MnCr2O4 (I41/amd)

The starting structure is Materials Project mp-28226.

VASP relaxed the atoms and the lattice in PBE+U, with PBE PAW potentials (O, Cr_pv, Mn_pv), a 520 eV cutoff, Gaussian smearing of 0.05 eV, U = 3.7 eV on Cr d, U = 3.9 eV on Mn d and 5×5×5 k-points along the computed cell's own vectors. r2SCAN was run once at that geometry, with no U, from the same starting spins. Its potential for Cr has the 3p shell in the core. The spins are collinear and spin–orbit coupling is left out, so no moment has an orbital part. An atom's moment is the part within a sphere round it, so the atoms' moments needn't add up to the cell's. In a test, such moments on V to Ni lay typically 0.2 to 0.4 μB from measured ordered moments. In a test, a search of spin orders like the one below ended with antiparallel spins for three in four known antiferromagnets, and with parallel ones for seven in eight ferromagnets.

Computing times, on virtual CPUs of a shared server
Method | k-points | Work | Runs | Total CPU time
PBE+U (VASP) | 5×5×5 | 1 cell of 14 atoms, relaxed | 6 | 35 min
r2SCAN (VASP) | 5×5×5 | 1 cell of 14 atoms, fixed geometry | 1 | 14 min
A total includes any relaxation, mostly from another method's geometry, and further runs for band edges, spin states, other properties or references, whose cells and meshes can differ.

The relaxed crystal lies within 0.1 Å of the higher symmetry Fd-3m. In a test of crystals so near a higher symmetry, about one in twenty had stopped over 1 meV per atom short of its minimum. The PBE+U formation energy is against the pure elements, each relaxed by the same method but with no U on Cr or Mn. It includes the fitted corrections of Wang et al. (2021) that the Materials Project uses: −0.687 eV for each O, −1.999 eV for each Cr and −1.668 eV for each Mn. In a test on known compounds, such values lay typically 0.05 eV per atom from measured enthalpies, and over 0.18 in one case of ten. It doesn't show whether the crystal is stable against other compounds.

The crystal is tetragonal (I41/amd). Its 14-atom cell in fractional coordinates:
a, b, c = 6.091, 6.067, 6.067 Å; α, β, γ = 60.26°, 59.87°, 59.87°
O 0.8914 0.8875 0.8875
O 0.9164 0.3625 0.3625
O 0.3625 0.9164 0.3586
O 0.3625 0.3586 0.9164
O 0.8875 0.3336 0.8914
O 0.8875 0.8914 0.3336
O 0.3336 0.8875 0.8875
O 0.3586 0.3625 0.3625
Cr 0.125 0.125 0.125
Cr 0.625 0.125 0.125
Cr 0.125 0.625 0.125
Cr 0.125 0.125 0.625
Mn 0.5 0.5 0.5
Mn 0.75 0.75 0.75

Spin moments in μB, in the same order of atoms:
PBE+U: 0.00 0.02 0.00 0.00 −0.02 −0.02 0.00 0.02 2.94 2.94 −2.94 −2.94 4.57 −4.57
r2SCAN: −0.02 0.02 0.02 0.02 −0.02 −0.02 −0.02 0.02 2.87 2.87 −2.87 −2.87 4.44 −4.44

Property | Method and value
Net spin moment of the 14-atom cell | PBE+U gives 0.00 μB, r2SCAN gives 0.00 μB
Formation energy | PBE+U gives −2.331 eV/atom
Volume | PBE+U gives 11.32 Å³ per atom

In PBE+U the state given has antiparallel spins that cancel, and a gap at the computed k-points. Its spins started with sizes of 4 μB on Cr and 5 μB on Mn. The crystal was first relaxed from a start with parallel spins, and two other patterns of signs were then tried at that geometry. The lower lay 6 meV per atom of Cr or Mn below the first state, so it was relaxed in its turn and is the one given. The first had parallel spins, with a net moment of 22.00 μB for this cell. So small a difference leaves the true order open. The relaxation kept the symmetry of the atoms and their starting spins. Any distortions of under 0.02 Å were then averaged out. The crystal started in the space group Fd-3m and ended in I41/amd. That change may belong to this one state at 0 K, and need not be seen in a sample.